Crystal record: Zr3C2N (Immm)

This crystal was built from ZrN (Fm-3m) by replacing 66.7% of the N by C in an ordered pattern.

How was it computed?
VASP relaxed the cell in PBE, with PBE PAW potentials (C, N, Zr_sv), a 520 eV cutoff, Gaussian smearing of 0.1 eV.

Computing times, on virtual CPUs of a shared server
Method | k-points | One run
PBE (VASP) | 13×13×13 | 3.5 min on 1 CPU
LAK (VASP) | 13×13×13 | 5 min on 4 CPUs
One run is the wall time to compute the 6-atom cell from scratch, at fixed geometry with those k-points, plus any analysis of its bands, orbitals and charges, which differs between methods.

The formation energy's elemental references include diamond-cubic C. The plasma energy is the unscreened one, from the bands' slopes on the Fermi surface, which was sampled on a fine grid of its own, and not on the k-mesh. It is not the plasmon's energy, which is shifted by transitions between bands. Among metals that have been measured, Drude fits to optical data mostly come within 10% of such values for simple and noble metals. They are up to about 40% lower for transition metals and their compounds, and lower still for strongly correlated ones. The mean over directions is a root mean square. The product ρλ of resistivity and mean free path follows from the Fermi surface alone, which was sampled on a fine grid of its own, and not on the k-mesh. It assumes one mean free path λ for all electrons, and gives neither ρ nor λ by itself. The smaller it is, the less resistivity a thin film's or wire's surfaces add. As a guide to real films it is rough: among metals that have been measured, fits to resistivity against thickness match it for some, and are larger for most, at times tenfold. The mean over directions is a harmonic one.

What does the calculation predict?
Property | PBE
Formation energy (eV/atom) | −1.253
Volume per atom (Å³) | 12.77
Drude plasma energy (mean over directions), in eV | 5.27
Resistivity times mean free path, ρλ (mean over directions), in 10⁻¹⁶ Ω m² | 14.2

It has no band gap in PBE, and the states at the Fermi level are mainly Zr d.

What is known of its stability?
Its PBE energy of mixing from ZrN and ZrC in the Fm-3m structure is −48 meV/atom.

Where are the atoms?
data_Zr3C2N
_symmetry_space_group_name_H-M 'Immm'
_symmetry_Int_Tables_number 71
_cell_length_a 3.307
_cell_length_b 4.668
_cell_length_c 9.923
_cell_angle_alpha 90
_cell_angle_beta 90
_cell_angle_gamma 90
loop_
_atom_site_label
_atom_site_fract_x
_atom_site_fract_y
_atom_site_fract_z
C1 0 0 0.1673
N1 0 0 0.5
Zr1 0 0.5 0.1675
Zr2 0.5 0 0